Relaxed structures: VWO5

In VWO5, every V atom was replaced by Nb, Mo or Hf. Each began in the structure of VWO5, and the atoms and the lattice relaxed within its symmetry.

MoWO5 (I4mm), unstable to distortion according to a learned potential, relaxed in r2SCAN (VASP):
{"group": "I4mm", "cell": {"a": 5.236, "c": 9.034}, "sites": [["Mo", "2a", 0, 0, 0.7933], ["O", "2a", 0, 0, 0.9995], ["O", "8c", 0.2483, 0.2483, 0.2511], ["W", "2a", 0, 0, 0.2027]]}

HfWO5 (I4mm), held on the lattice of VWO5, relaxed in r2SCAN (VASP):
{"group": "I4mm", "cell": {"a": 5.095, "c": 8.926}, "sites": [["Hf", "2a", 0, 0, 0.7887], ["O", "2a", 0, 0, 0.9991], ["O", "8c", 0.2389, 0.2389, 0.2541], ["W", "2a", 0, 0, 0.1957]]}

HfWO5 (I4mm), held on the lattice of VWO5, relaxed in PBEsol (VASP):
{"group": "I4mm", "cell": {"a": 5.088, "c": 8.922}, "sites": [["Hf", "2a", 0, 0, 0.7877], ["O", "2a", 0, 0, 0.9979], ["O", "8c", 0.2385, 0.2385, 0.2549], ["W", "2a", 0, 0, 0.1947]]}
